Computed properties of AgCuCo2O4 (P-6m2)

AgCuCo2O4 was derived from AgCuFe2O4 (P-6m2) by replacing Fe by Co.

Structure relaxed by PBEsol in our DFT code. Relaxed separately: the hybrid HSE06 (our DFT code) and the machine-learned potential PET-OMat-S.

Computing times, on virtual CPUs of a shared Intel Xeon server
Method | k-points | One run
PBEsol (our DFT code) | 15×15×3 | 60 s on 1 CPU
SCAN+rVV10 (VASP) | 15×15×3 | not given
r2SCAN (our DFT code) | 15×15×3 | 59 s on 1 CPU
HSE06 (our DFT code) | 14×14×3 | 52 s on 8 CPUs
HSE03 (our DFT code) | 14×14×3 | 51 s on 8 CPUs
PET-OMat-S | n/a | under 1 s on 1 CPU
One run is the wall time to compute the 8-atom cell from scratch, at fixed geometry with those k-points, plus any analysis of its bands, orbitals and charges, which differs between methods.

The properties listed below are for a state with no moment on Co.

data_AgCuCo2O4
_symmetry_space_group_name_H-M 'P-6m2'
_symmetry_Int_Tables_number 187
_cell_length_a 2.832
_cell_length_b 2.832
_cell_length_c 11.729
_cell_angle_alpha 90
_cell_angle_beta 90
_cell_angle_gamma 120
loop_
_atom_site_label
_atom_site_fract_x
_atom_site_fract_y
_atom_site_fract_z
O1 0.6667 0.3333 0.1808
O2 0 0 0.3437
Co1 0.3333 0.6667 0.2615
Cu1 0 0 0.5
Ag1 0.6667 0.3333 0

Co has 6 O at 1.89 to 1.90 Å.

Property | PBEsol | HSE06 | PET-OMat-S
Band gap (eV) | 0.32 | 2.18 | n/a
Formation energy (eV/atom) | −0.877 | −1.032 | n/a
Volume per atom (Å³) | 10.18 | 10.34 | 10.59
Bulk modulus (GPa) | 194 | n/a | 158
Harmonic-mean electron mass (m_e) | 0.572 | 0.746 | n/a
Harmonic-mean hole mass (m_e) | 3.72 | n/a | n/a

In PBEsol the gap is indirect; the valence edge is mainly Co d and Cu d. r2SCAN in our DFT code disagrees on the harmonic-mean hole mass, giving 5.23 m_e. Local-orbital optB88-vdW in the program SIESTA disagrees on the harmonic-mean hole mass, giving 4.67 m_e. PBEsol+DMFT in the program w2dynamics has no result, as its Monte Carlo chains stayed in different states.

At 0 K, PBEsol finds no imaginary vibration at the zone centre.